TaNb2Au6In3 (Cmmm)

This crystal was built from NbAu2Ga (P4/mmm) by replacing 33.3% of the Nb by Ta in an ordered pattern, then replacing Ga by In.

We optimised the atoms and lattice with plane-wave r2SCAN, keeping the symmetry. For comparison we relaxed it with the hybrid HSE06, PBEsol and the machine-learned potential PET-OMAD-S.

Computing times, on virtual CPUs of a shared AMD EPYC server
Method | k-points | One run
r2SCAN | 8×8×4 | 2.2 min on 1 CPU
PBEsol | 8×8×4 | 75 s on 1 CPU
HSE06 | 8×8×4 | 69 s on 12 CPUs
HSEsol | 8×8×4 | 61 s on 12 CPUs
PET-OMAD-S | n/a | under 1 s on 1 CPU
One run is the wall time to compute the 12-atom cell from scratch, at fixed geometry with those k-points, plus any analysis of its bands, orbitals and charges, which differs between methods.

HSE06 tends to make a metal's bands too wide and its moments too large, so a GGA is often nearer to measurement. The density of states is a broadened average over interpolated bands, and can be 20% or more from the value at the Fermi level itself.

data_TaNb2Au6In3
_symmetry_space_group_name_H-M 'Cmmm'
_symmetry_Int_Tables_number 65
_cell_length_a 4.299
_cell_length_b 12.882
_cell_length_c 8.016
_cell_angle_alpha 90
_cell_angle_beta 90
_cell_angle_gamma 90
loop_
_atom_site_label
_atom_site_fract_x
_atom_site_fract_y
_atom_site_fract_z
In1 0 0.5 0.5
In2 0 0.1668 0.5
Ta1 0 0.5 0
Nb1 0 0.1669 0
Au1 0 0 0.2372
Au2 0 0.3343 0.2383

Property | r2SCAN | HSE06 | PBEsol | PET-OMAD-S
Formation energy (eV/atom) | −0.132 | −0.119 | −0.142 | −0.112
Volume per atom (Å³) | 18.49 | 18.41 | 18.09 | 18.15
Bulk modulus (GPa) | n/a | n/a | 143 | 119
Density of states within 0.4 eV of E_F (states/eV per atom) | 0.42 | 0.35 | 0.44 | n/a
Shear modulus (GPa) | n/a | n/a | 36 | 19
Debye temperature from elasticity (K) | n/a | n/a | 201 | 149
Highest phonon at Γ (cm⁻¹) | 188 | n/a | 191 | 187

It has no band gap in r2SCAN. It has none in HSE06 or HSEsol either.

At 0 K, r2SCAN finds no imaginary vibration at the zone centre.